Relaxed structures: ZrAuSn

The crystal structure of ZrAuSn was changed from Pnma to P63mc, P63/mmc or P-6m2. The composition was held, and the atoms and the lattice relaxed within each structure's symmetry.

ZrAuSn (P63mc), relaxed in PBEsol (VASP):
{"group": "P6_3mc", "cell": {"a": 4.646, "c": 6.504}, "sites": [["Au", "2b", "1/3", "2/3", 0.1954], ["Sn", "2b", "1/3", "2/3", 0.7571], ["Zr", "2a", 0, 0, 0.4991]]}

ZrAuSn (P63/mmc), unstable to distortion according to a learned potential, relaxed in PBEsol (VASP):
{"group": "P6_3/mmc", "cell": {"a": 4.667, "c": 6.361}, "sites": [["Au", "2c", "1/3", "2/3", 0.25], ["Sn", "2d", "1/3", "2/3", 0.75], ["Zr", "2a", 0, 0, 0]]}

ZrAuSn (P-6m2), relaxed in PBEsol (VASP):
{"group": "P-6m2", "cell": {"a": 4.616, "c": 6.546}, "sites": [["Au", "2g", 0, 0, 0.2203], ["Sn", "2h", "1/3", "2/3", 0.2592], ["Zr", "1e", "2/3", "1/3", 0], ["Zr", "1f", "2/3", "1/3", 0.5]]}
